InGaAl3P5 (Imm2)

This crystal was modelled from InGaAl3As5 (Imm2; itself made from AlAs by substitution) by replacing As by P.

The geometry is from PBEsol (VASP, 450 eV cutoff) under symmetry constraints. Values from the machine-learned potential PET-MAD-S 1.6 follow a separate relaxation.

Computing times, on virtual CPUs of a shared server
Method | k-points | One run
PBEsol (VASP) | 6×6×6 | 2.6 min on 2 CPUs
PET-MAD-S 1.6 | n/a | under 1 s on 1 CPU
One run is the wall time to compute the 10-atom cell from scratch, at fixed geometry with those k-points, plus any analysis of its bands, orbitals and charges, which differs between methods.

The formation energy's elemental references include orthorhombic P.

data_InGaAl3P5
_symmetry_space_group_name_H-M 'Imm2'
_symmetry_Int_Tables_number 44
_cell_length_a 3.918
_cell_length_b 3.922
_cell_length_c 27.731
_cell_angle_alpha 90
_cell_angle_beta 90
_cell_angle_gamma 90
loop_
_atom_site_label
_atom_site_fract_x
_atom_site_fract_y
_atom_site_fract_z
Al1 0 0 0.0013
Al2 0 0 0.5985
Al3 0 0 0.1957
Ga1 0 0 0.4045
P1 0 0.5 0.0498
P2 0.5 0 0.147
P3 0 0.5 0.2435
P4 0.5 0 0.3567
P5 0 0.5 0.4528
In1 0 0 0.8002

Al has 4 P at 2.37 to 2.38 Å; In has 4 P at 2.51 Å; Ga has 4 P at 2.36 to 2.38 Å.

Property | PBEsol | PET-MAD-S 1.6
Band gap (eV) | 1.28 | n/a
Formation energy (eV/atom) | −0.453 | −0.609
Volume per atom (Å³) | 21.30 | 21.44
Bulk modulus (GPa) | n/a | 77
Harmonic-mean electron mass (m_e) | 0.362 | n/a
Harmonic-mean hole mass (m_e) | 0.30 | n/a

In PBEsol the gap is nearly direct; the valence edge is mainly P p; the conduction edge is mainly Al p and P s.

At 0 K, PET-MAD-S 1.6 finds no imaginary vibration in a supercell of 40 atoms.